Relaxed structures: MgZn2In2O6

In MgZn2In2O6, a fraction x of the In atoms was replaced by Ga. Every composition used one cell of 22 atoms with 4 of these sites, and the atoms and the lattice relaxed.

MgZn2In2O6 (Cm), relaxed in PBEsol (VASP):
{"group": "Cm", "cell": {"a": 5.926, "b": 3.422, "c": 13.947, "beta": 98.13}, "sites": [["In", "2a", 0.0017, 0, 0.0048], ["In", "2a", 0.3626, 0.5, 0.5883], ["Mg", "2a", 0.1327, 0, 0.3979], ["O", "2a", 0.0849, 0, 0.2537], ["O", "2a", 0.1907, 0, 0.5726], ["O", "2a", 0.1918, 0.5, 0.0754], ["O", "2a", 0.3092, 0, 0.9273], ["O", "2a", 0.3096, 0.5, 0.4285], ["O", "2a", 0.4143, 0.5, 0.744], ["Zn", "2a", 0.2401, 0.5, 0.2194], ["Zn", "2a", 0.2624, 0, 0.7884]]}

MgZn2In2O6 (Cm), relaxed in r2SCAN+D4 (VASP):
{"group": "Cm", "cell": {"a": 5.916, "b": 3.413, "c": 13.921, "beta": 98.16}, "sites": [["In", "2a", 0.0019, 0, 0.0049], ["In", "2a", 0.3629, 0.5, 0.5878], ["Mg", "2a", 0.1324, 0, 0.3974], ["O", "2a", 0.0838, 0, 0.2541], ["O", "2a", 0.1914, 0, 0.5736], ["O", "2a", 0.1922, 0.5, 0.0756], ["O", "2a", 0.3093, 0, 0.9271], ["O", "2a", 0.3094, 0.5, 0.4281], ["O", "2a", 0.4148, 0.5, 0.7436], ["Zn", "2a", 0.2389, 0.5, 0.2197], ["Zn", "2a", 0.2629, 0, 0.7881]]}

MgZn2In2O6 (Cm), relaxed in LDA (SIESTA):
{"group": "Cm", "cell": {"a": 5.902, "b": 3.409, "c": 13.702, "beta": 98.24}, "sites": [["In", "2a", 0.0022, 0, 0.0063], ["In", "2a", 0.3628, 0.5, 0.5885], ["Mg", "2a", 0.1327, 0, 0.3975], ["O", "2a", 0.0842, 0, 0.2519], ["O", "2a", 0.1898, 0, 0.5693], ["O", "2a", 0.1922, 0.5, 0.0764], ["O", "2a", 0.309, 0.5, 0.4266], ["O", "2a", 0.3094, 0, 0.9282], ["O", "2a", 0.4147, 0.5, 0.7453], ["Zn", "2a", 0.2407, 0.5, 0.2214], ["Zn", "2a", 0.2625, 0, 0.7888]]}

Mg2Zn4In3GaO12 (Pm), relaxed in LDA (SIESTA):
{"group": "Pm", "cell": {"a": 5.796, "b": 3.346, "c": 13.81, "beta": 97.85}, "sites": [["Ga", "1a", 0.9987, 0, 0.0003], ["In", "1a", 0.1507, 0, 0.4159], ["In", "1b", 0.4955, 0.5, 0.997], ["In", "1b", 0.6477, 0.5, 0.4028], ["Mg", "1a", 0.8582, 0, 0.5991], ["Mg", "1b", 0.3744, 0.5, 0.6163], ["O", "1a", 0.0714, 0, 0.2555], ["O", "1a", 0.2024, 0, 0.5724], ["O", "1a", 0.2831, 0, 0.9319], ["O", "1a", 0.7056, 0, 0.0655], ["O", "1a", 0.8212, 0, 0.4418], ["O", "1a", 0.9111, 0, 0.744], ["O", "1b", 0.1737, 0.5, 0.0732], ["O", "1b", 0.3032, 0.5, 0.3818], ["O", "1b", 0.4165, 0.5, 0.7588], ["O", "1b", 0.5942, 0.5, 0.2474], ["O", "1b", 0.6736, 0.5, 0.5675], ["O", "1b", 0.8301, 0.5, 0.9305], ["Zn", "1a", 0.25, 0, 0.7897], ["Zn", "1a", 0.7428, 0, 0.2048], ["Zn", "1b", 0.2267, 0.5, 0.2145], ["Zn", "1b", 0.7691, 0.5, 0.7891]]}

MgZn2InGaO6 (Pm), relaxed in r2SCAN+D4 (VASP):
{"group": "Pm", "cell": {"a": 5.725, "b": 3.3, "c": 13.866, "beta": 97.65}, "sites": [["Ga", "1a", 0.0001, 0, 0.0008], ["Ga", "1b", 0.6382, 0.5, 0.4121], ["In", "1a", 0.1316, 0, 0.4104], ["In", "1b", 0.4991, 0.5, 0.9986], ["Mg", "1a", 0.8642, 0, 0.6003], ["Mg", "1b", 0.3723, 0.5, 0.6004], ["O", "1a", 0.0861, 0, 0.2567], ["O", "1a", 0.1872, 0, 0.5675], ["O", "1a", 0.2866, 0, 0.9292], ["O", "1a", 0.7097, 0, 0.0732], ["O", "1a", 0.7799, 0, 0.4136], ["O", "1a", 0.9107, 0, 0.7426], ["O", "1b", 0.176, 0.5, 0.0731], ["O", "1b", 0.328, 0.5, 0.4208], ["O", "1b", 0.4174, 0.5, 0.7452], ["O", "1b", 0.5896, 0.5, 0.2642], ["O", "1b", 0.6926, 0.5, 0.5595], ["O", "1b", 0.8288, 0.5, 0.9309], ["Zn", "1a", 0.2561, 0, 0.7845], ["Zn", "1a", 0.737, 0, 0.215], ["Zn", "1b", 0.2425, 0.5, 0.2131], ["Zn", "1b", 0.766, 0.5, 0.7882]]}

MgZn2InGaO6 (Pm), relaxed in LDA (SIESTA):
{"group": "Pm", "cell": {"a": 5.719, "b": 3.294, "c": 13.672, "beta": 97.63}, "sites": [["Ga", "1a", 0.9994, 0, 0.0006], ["Ga", "1b", 0.6379, 0.5, 0.4107], ["In", "1a", 0.132, 0, 0.4101], ["In", "1b", 0.4986, 0.5, 0.9986], ["Mg", "1a", 0.8653, 0, 0.6009], ["Mg", "1b", 0.3741, 0.5, 0.5997], ["O", "1a", 0.0856, 0, 0.2554], ["O", "1a", 0.1875, 0, 0.5684], ["O", "1a", 0.2869, 0, 0.9288], ["O", "1a", 0.7084, 0, 0.0737], ["O", "1a", 0.7791, 0, 0.4106], ["O", "1a", 0.9119, 0, 0.745], ["O", "1b", 0.1745, 0.5, 0.0725], ["O", "1b", 0.33, 0.5, 0.4251], ["O", "1b", 0.419, 0.5, 0.7467], ["O", "1b", 0.5855, 0.5, 0.2626], ["O", "1b", 0.6959, 0.5, 0.5588], ["O", "1b", 0.8284, 0.5, 0.9312], ["Zn", "1a", 0.2568, 0, 0.7837], ["Zn", "1a", 0.7361, 0, 0.2161], ["Zn", "1b", 0.2411, 0.5, 0.2127], ["Zn", "1b", 0.7658, 0.5, 0.788]]}

Mg2Zn4InGa3O12 (Pm), relaxed in LDA (SIESTA):
{"group": "Pm", "cell": {"a": 5.649, "b": 3.245, "c": 13.689, "beta": 97.66}, "sites": [["Ga", "1a", 0.9998, 0, 0.0003], ["Ga", "1b", 0.4994, 0.5, 0], ["Ga", "1b", 0.6385, 0.5, 0.4117], ["In", "1a", 0.1299, 0, 0.4068], ["Mg", "1a", 0.8696, 0, 0.6056], ["Mg", "1b", 0.3733, 0.5, 0.5989], ["O", "1a", 0.0802, 0, 0.2513], ["O", "1a", 0.1851, 0, 0.5663], ["O", "1a", 0.3127, 0, 0.9334], ["O", "1a", 0.6856, 0, 0.0699], ["O", "1a", 0.7772, 0, 0.4069], ["O", "1a", 0.9183, 0, 0.7501], ["O", "1b", 0.1893, 0.5, 0.0675], ["O", "1b", 0.3303, 0.5, 0.4267], ["O", "1b", 0.4208, 0.5, 0.7453], ["O", "1b", 0.581, 0.5, 0.2623], ["O", "1b", 0.6989, 0.5, 0.5595], ["O", "1b", 0.8119, 0.5, 0.9358], ["Zn", "1a", 0.267, 0, 0.7887], ["Zn", "1a", 0.7259, 0, 0.2123], ["Zn", "1b", 0.2406, 0.5, 0.2086], ["Zn", "1b", 0.7644, 0.5, 0.7919]]}

MgZn2Ga2O6 (Cm), relaxed in PBEsol (VASP):
{"group": "Cm", "cell": {"a": 5.559, "b": 3.21, "c": 13.83, "beta": 97.71}, "sites": [["Ga", "2a", 0.3635, 0.5, 0.5898], ["Ga", "2a", 0.4988, 0.5, 0.9969], ["Mg", "2a", 0.1342, 0, 0.4025], ["O", "2a", 0.0857, 0, 0.258], ["O", "2a", 0.1882, 0.5, 0.065], ["O", "2a", 0.196, 0, 0.5873], ["O", "2a", 0.309, 0, 0.9274], ["O", "2a", 0.315, 0.5, 0.4448], ["O", "2a", 0.4118, 0.5, 0.7347], ["Zn", "2a", 0.236, 0.5, 0.2092], ["Zn", "2a", 0.2619, 0, 0.7846]]}

MgZn2Ga2O6 (Cm), relaxed in LDA (SIESTA):
{"group": "Cm", "cell": {"a": 5.533, "b": 3.195, "c": 13.628, "beta": 97.77}, "sites": [["Ga", "2a", 0.3636, 0.5, 0.5906], ["Ga", "2a", 0.4989, 0.5, 0.9967], ["Mg", "2a", 0.1342, 0, 0.4022], ["O", "2a", 0.0855, 0, 0.2566], ["O", "2a", 0.1882, 0.5, 0.0649], ["O", "2a", 0.1961, 0, 0.588], ["O", "2a", 0.3089, 0, 0.9271], ["O", "2a", 0.315, 0.5, 0.4449], ["O", "2a", 0.412, 0.5, 0.736], ["Zn", "2a", 0.2364, 0.5, 0.2093], ["Zn", "2a", 0.2613, 0, 0.7839]]}
